Relaxed structures: InAl4Sb5

Films of InAl4Sb5 with (11-20) faces were cut to different thicknesses. Each has the bulk's composition, and bare surfaces. Indices refer to the conventional cell of the ordered crystal (R3m). On the cubic axes of the simpler crystal in which Al and In aren't told apart, (11-20) is of the type {110}. The in-plane lattice was held at the bulk's, and all atoms relaxed.

The (11-20) surface of InAl4Sb5 (R3m), 4.4 Å film, relaxed in PBEsol (VASP):
20
Lattice="18.187 0.0001 0 -1.0697 7.5644 0 0 0 15.2055" pbc="T T F"
Sb 4.592 1.747 6.052
Sb 7.678 4.772 6.243
Sb 0.094 6.163 6.23
Sb 11.924 0.21 6.251
Sb 15.11 3.197 6.256
Al 6.831 2.471 7.294
In 2.56 6.993 7.324
Al 14.225 0.941 7.36
Al 17.412 3.92 7.375
Al 9.975 5.517 7.357
Al 17.947 0.137 7.831
Al 10.51 1.735 7.848
Al 13.691 4.724 7.845
In 3.094 3.211 7.882
Al 6.296 6.253 7.912
Sb 14.575 6.979 8.95
Sb 8.213 0.99 8.963
Sb 0.628 2.381 8.975
Sb 11.389 3.992 8.955
Sb 4.057 5.529 9.154

The (11-20) surface of InAl4Sb5 (R3m), 6.6 Å film, relaxed in PBEsol (VASP):
30
Lattice="18.187 0.0001 0 -1.0697 7.5644 0 0 0 17.411" pbc="T T F"
Sb 4.388 2.009 6.087
Sb 11.717 0.414 6.277
Sb 14.915 3.395 6.28
Sb 7.522 4.955 6.265
Sb -0.172 6.398 6.264
In 2.526 6.989 6.845
Al 14.208 0.941 7.032
Al 6.844 2.478 6.978
Al 17.406 3.927 7.037
Al 10.002 5.506 7.026
Sb 8.219 0.963 8.706
Al 10.911 1.307 8.706
Sb 0.646 2.391 8.706
In 3.502 2.775 8.706
Sb 11.414 3.977 8.706
Al 14.104 4.293 8.706
Sb 4.069 5.545 8.706
Al 6.752 5.834 8.706
Sb 14.556 6.973 8.706
Al -0.94 7.277 8.706
Al 14.208 0.941 10.379
Al 6.844 2.478 10.433
Al 17.406 3.927 10.374
Al 10.002 5.506 10.385
In 2.526 6.989 10.566
Sb 11.717 0.414 11.134
Sb 14.915 3.395 11.131
Sb 7.522 4.955 11.146
Sb -0.172 6.398 11.147
Sb 4.388 2.009 11.324

The (11-20) surface of InAl4Sb5 (R3m), 8.8 Å film, relaxed in PBEsol (VASP):
40
Lattice="18.187 0.0001 0 -1.0697 7.5644 0 0 0 19.6165" pbc="T T F"
Sb 4.423 1.976 5.957
Sb -0.174 6.403 6.239
Sb 11.747 0.396 6.261
Sb 14.888 3.396 6.263
Sb 7.516 4.957 6.251
In 2.478 7.068 6.959
Al 6.783 2.525 7.066
Al 14.173 0.996 7.172
Al 17.321 3.999 7.156
Al 9.939 5.563 7.158
In 3.374 2.886 8.433
Al 10.833 1.389 8.578
Al 14.004 4.389 8.592
Al 6.632 5.936 8.584
Al -0.991 7.382 8.594
Sb 8.168 1.029 8.777
Sb 0.575 2.47 8.776
Sb 11.342 4.033 8.806
Sb 3.983 5.603 8.799
Sb 14.53 7.031 8.806
Sb 11.877 0.251 10.81
Sb 4.517 1.82 10.818
Sb 15.064 3.249 10.811
Sb 7.633 4.812 10.84
Sb 0.04 6.252 10.841
Al 14.538 0.606 11.025
Al 7.167 2.154 11.032
Al -0.456 3.6 11.022
Al 10.298 5.171 11.039
In 2.839 6.669 11.184
Al 13.638 4.778 12.444
Al 17.855 0.217 12.46
Al 10.474 1.78 12.459
Al 6.248 6.307 12.55
In 3.013 3.286 12.658
Sb 8.051 1.174 13.365
Sb 0.361 2.62 13.377
Sb 11.213 4.179 13.356
Sb 14.353 7.178 13.353
Sb 3.889 5.758 13.66
